Crystal record: Ni2InGaO5 (P63/mmc)

The starting structure is that of Zn2InGaO5 (P63/mmc), with Zn replaced by Ni.

Method
VASP relaxed the atoms and the lattice in PBE+U, with PBE PAW potentials (O, Ni_pv, Ga_d, In_d), a 520 eV cutoff, Gaussian smearing of 0.05 eV, U = 6.2 eV on Ni d and 8×8×1 k-points along the computed cell's own vectors. r2SCAN was run once at that geometry, with no U, from the same starting spins. The spins are collinear and spin–orbit coupling is left out, so no moment has an orbital part. An atom's moment is the part within a sphere round it, so the atoms' moments needn't add up to the cell's. In a test, such moments on V to Ni lay typically 0.2 to 0.4 μB from measured ordered moments. In a test, a search of spin orders like the one below ended with antiparallel spins for three in four known antiferromagnets, and with parallel ones for seven in eight ferromagnets.

Computing times, on virtual CPUs of a shared server
Method | k-points | Work | Runs | Total CPU time
PBE+U (VASP) | 8×8×1 | 1 cell of 18 atoms, relaxed | 8 | 6.3 h
r2SCAN (VASP) | 8×8×1 | 1 cell of 18 atoms, fixed geometry | 1 | 34 min
A total includes any relaxation, mostly from another method's geometry, and further runs for band edges, spin states, other properties or references, whose cells and meshes can differ.

In a metal, r2SCAN tends to overstate moments. The PBE+U formation energy is against the pure elements, each relaxed by the same method but with no U on Ni. It includes the fitted corrections of Wang et al. (2021) that the Materials Project uses: −0.687 eV for each O and −2.541 eV for each Ni. In a test on known compounds, such values lay typically 0.05 eV per atom from measured enthalpies, and over 0.18 in one case of ten. It doesn't show whether the crystal is stable against other compounds.

Results
Property | Method and value
Net spin moment of the 18-atom cell | PBE+U gives 0.00 μB, r2SCAN gives 0.00 μB
Formation energy | PBE+U gives −1.454 eV/atom
Volume | PBE+U gives 11.92 Å³ per atom

In PBE+U the state given has antiparallel spins that cancel, and no gap or one of under 0.1 eV. Its spins started with sizes of 3 μB on Ni. The crystal was first relaxed from a start with parallel spins, and two other patterns of signs were then tried at that geometry. The lower lay 3 meV per atom of Ni below the first state, so it was relaxed in its turn and is the one given. The first had parallel spins, with a net moment of 8.00 μB for this cell. So small a difference leaves the true order open. The relaxation kept the symmetry of the atoms and their starting spins. Any distortions of under 0.02 Å were then averaged out.

Structure
The crystal is hexagonal (P63/mmc). Its 18-atom cell in POSCAR format:
Ni2InGaO5
1.0
3.3545 0 0
-1.6773 2.9051 0
0 0 22.0183
O Ni Ga In
10 4 2 2
Direct
0.3333 0.6667 0.5493
0 0 0.6609
0.3333 0.6667 0.75
0 0 0.8391
0.3333 0.6667 0.9507
0.6667 0.3333 0.0493
0 0 0.1609
0.6667 0.3333 0.25
0 0 0.3391
0.6667 0.3333 0.4507
0.3333 0.6667 0.6383
0.3333 0.6667 0.8617
0.6667 0.3333 0.1383
0.6667 0.3333 0.3617
0 0 0.75
0 0 0.25
0 0 0.5
0 0 0

Spin moments in μB, in the same order of atoms:
PBE+U: 0.03 0.20 0.00 −0.20 −0.03 0.03 0.20 0.00 −0.20 −0.03 1.69 −1.69 1.69 −1.69 0.00 0.00 0.00 0.00
r2SCAN: 0.06 0.21 0.00 −0.21 −0.06 0.06 0.21 0.00 −0.21 −0.06 1.63 −1.63 1.63 −1.63 0.00 0.00 0.00 0.00